Relaxed structures: Sn3Mg2Se2Te3

Biaxial strain was applied to Sn3Mg2Se2Te3 in the (001) plane. Positive strain is tensile. Indices refer to the conventional cell of the ordered crystal (Immm). The atoms and the rest of the lattice relaxed, so that the only stress is the imposed one.

Sn3Mg2Se2Te3 (Immm), -1.5% biaxial strain in the (001) plane, relaxed in HSE06 (VASP):
{"group": "Immm", "cell": {"a": 4.147, "b": 6.101, "c": 21.586}, "sites": [["Mg", "4j", 0, 0.5, 0.2891], ["Se", "4i", 0, 0, 0.2902], ["Sn", "2b", 0, 0.5, 0.5], ["Sn", "4j", 0, 0.5, 0.1085], ["Te", "2c", 0, 0, 0.5], ["Te", "4i", 0, 0, 0.1116]]}

Sn3Mg2Se2Te3 (Immm), -1.5% biaxial strain in the (001) plane, relaxed in PBEsol (VASP):
{"group": "Immm", "cell": {"a": 4.132, "b": 6.05, "c": 21.413}, "sites": [["Mg", "4j", 0, 0.5, 0.2895], ["Se", "4i", 0, 0, 0.291], ["Sn", "2b", 0, 0.5, 0.5], ["Sn", "4j", 0, 0.5, 0.1081], ["Te", "2c", 0, 0, 0.5], ["Te", "4i", 0, 0, 0.1112]]}

Sn3Mg2Se2Te3 (Immm), -1.5% biaxial strain in the (001) plane, relaxed in r2SCAN (VASP):
{"group": "Immm", "cell": {"a": 4.151, "b": 6.118, "c": 21.679}, "sites": [["Mg", "4j", 0, 0.5, 0.289], ["Se", "4i", 0, 0, 0.29], ["Sn", "2b", 0, 0.5, 0.5], ["Sn", "4j", 0, 0.5, 0.1082], ["Te", "2c", 0, 0, 0.5], ["Te", "4i", 0, 0, 0.1118]]}

Sn3Mg2Se2Te3 (Immm), -0.75% biaxial strain in the (001) plane, relaxed in HSE06 (VASP):
{"group": "Immm", "cell": {"a": 4.179, "b": 6.148, "c": 21.481}, "sites": [["Mg", "4j", 0, 0.5, 0.2891], ["Se", "4i", 0, 0, 0.29], ["Sn", "2b", 0, 0.5, 0.5], ["Sn", "4j", 0, 0.5, 0.1085], ["Te", "2c", 0, 0, 0.5], ["Te", "4i", 0, 0, 0.1114]]}

Sn3Mg2Se2Te3 (Immm), -0.75% biaxial strain in the (001) plane, relaxed in PBEsol (VASP):
{"group": "Immm", "cell": {"a": 4.163, "b": 6.096, "c": 21.302}, "sites": [["Mg", "4j", 0, 0.5, 0.2895], ["Se", "4i", 0, 0, 0.2908], ["Sn", "2b", 0, 0.5, 0.5], ["Sn", "4j", 0, 0.5, 0.1082], ["Te", "2c", 0, 0, 0.5], ["Te", "4i", 0, 0, 0.1111]]}

Sn3Mg2Se2Te3 (Immm), -0.75% biaxial strain in the (001) plane, relaxed in r2SCAN (VASP):
{"group": "Immm", "cell": {"a": 4.183, "b": 6.165, "c": 21.574}, "sites": [["Mg", "4j", 0, 0.5, 0.289], ["Se", "4i", 0, 0, 0.2899], ["Sn", "2b", 0, 0.5, 0.5], ["Sn", "4j", 0, 0.5, 0.1083], ["Te", "2c", 0, 0, 0.5], ["Te", "4i", 0, 0, 0.1117]]}

Sn3Mg2Se2Te3 (Immm), +0.75% biaxial strain in the (001) plane, relaxed in HSE06 (VASP):
{"group": "Immm", "cell": {"a": 4.242, "b": 6.241, "c": 21.281}, "sites": [["Mg", "4j", 0, 0.5, 0.2891], ["Se", "4i", 0, 0, 0.2898], ["Sn", "2b", 0, 0.5, 0.5], ["Sn", "4j", 0, 0.5, 0.1085], ["Te", "2c", 0, 0, 0.5], ["Te", "4i", 0, 0, 0.1112]]}

Sn3Mg2Se2Te3 (Immm), +0.75% biaxial strain in the (001) plane, relaxed in PBEsol (VASP):
{"group": "Immm", "cell": {"a": 4.226, "b": 6.189, "c": 21.092}, "sites": [["Mg", "4j", 0, 0.5, 0.2895], ["Se", "4i", 0, 0, 0.2906], ["Sn", "2b", 0, 0.5, 0.5], ["Sn", "4j", 0, 0.5, 0.1083], ["Te", "2c", 0, 0, 0.5], ["Te", "4i", 0, 0, 0.1109]]}

Sn3Mg2Se2Te3 (Immm), +0.75% biaxial strain in the (001) plane, relaxed in r2SCAN (VASP):
{"group": "Immm", "cell": {"a": 4.246, "b": 6.258, "c": 21.374}, "sites": [["Mg", "4j", 0, 0.5, 0.289], ["Se", "4i", 0, 0, 0.2897], ["Sn", "2b", 0, 0.5, 0.5], ["Sn", "4j", 0, 0.5, 0.1083], ["Te", "2c", 0, 0, 0.5], ["Te", "4i", 0, 0, 0.1114]]}

Sn3Mg2Se2Te3 (Immm), +1.5% biaxial strain in the (001) plane, relaxed in HSE06 (VASP):
{"group": "Immm", "cell": {"a": 4.273, "b": 6.287, "c": 21.188}, "sites": [["Mg", "4j", 0, 0.5, 0.2891], ["Se", "4i", 0, 0, 0.2897], ["Sn", "2b", 0, 0.5, 0.5], ["Sn", "4j", 0, 0.5, 0.1085], ["Te", "2c", 0, 0, 0.5], ["Te", "4i", 0, 0, 0.1111]]}

Sn3Mg2Se2Te3 (Immm), +1.5% biaxial strain in the (001) plane, relaxed in PBEsol (VASP):
{"group": "Immm", "cell": {"a": 4.258, "b": 6.235, "c": 20.991}, "sites": [["Mg", "4j", 0, 0.5, 0.2895], ["Se", "4i", 0, 0, 0.2905], ["Sn", "2b", 0, 0.5, 0.5], ["Sn", "4j", 0, 0.5, 0.1083], ["Te", "2c", 0, 0, 0.5], ["Te", "4i", 0, 0, 0.1108]]}

Sn3Mg2Se2Te3 (Immm), +1.5% biaxial strain in the (001) plane, relaxed in r2SCAN (VASP):
{"group": "Immm", "cell": {"a": 4.278, "b": 6.304, "c": 21.279}, "sites": [["Mg", "4j", 0, 0.5, 0.289], ["Se", "4i", 0, 0, 0.2896], ["Sn", "2b", 0, 0.5, 0.5], ["Sn", "4j", 0, 0.5, 0.1083], ["Te", "2c", 0, 0, 0.5], ["Te", "4i", 0, 0, 0.1113]]}

Sn3Mg2Se2Te3 (Immm), +1.5% biaxial strain in the (001) plane, other dimensions held, relaxed in HSE06 (VASP):
{"group": "Immm", "cell": {"a": 4.273, "b": 6.287, "c": 21.379}, "sites": [["Mg", "4j", 0, 0.5, 0.2889], ["Se", "4i", 0, 0, 0.2897], ["Sn", "2b", 0, 0.5, 0.5], ["Sn", "4j", 0, 0.5, 0.1085], ["Te", "2c", 0, 0, 0.5], ["Te", "4i", 0, 0, 0.1111]]}

Sn3Mg2Se2Te3 (Immm), +1.5% biaxial strain in the (001) plane, other dimensions held, relaxed in PBEsol (VASP):
{"group": "Immm", "cell": {"a": 4.258, "b": 6.235, "c": 21.195}, "sites": [["Mg", "4j", 0, 0.5, 0.2894], ["Se", "4i", 0, 0, 0.2905], ["Sn", "2b", 0, 0.5, 0.5], ["Sn", "4j", 0, 0.5, 0.1082], ["Te", "2c", 0, 0, 0.5], ["Te", "4i", 0, 0, 0.1108]]}

Sn3Mg2Se2Te3 (Immm), +1.5% biaxial strain in the (001) plane, other dimensions held, relaxed in r2SCAN (VASP):
{"group": "Immm", "cell": {"a": 4.278, "b": 6.304, "c": 21.473}, "sites": [["Mg", "4j", 0, 0.5, 0.2888], ["Se", "4i", 0, 0, 0.2896], ["Sn", "2b", 0, 0.5, 0.5], ["Sn", "4j", 0, 0.5, 0.1082], ["Te", "2c", 0, 0, 0.5], ["Te", "4i", 0, 0, 0.1113]]}
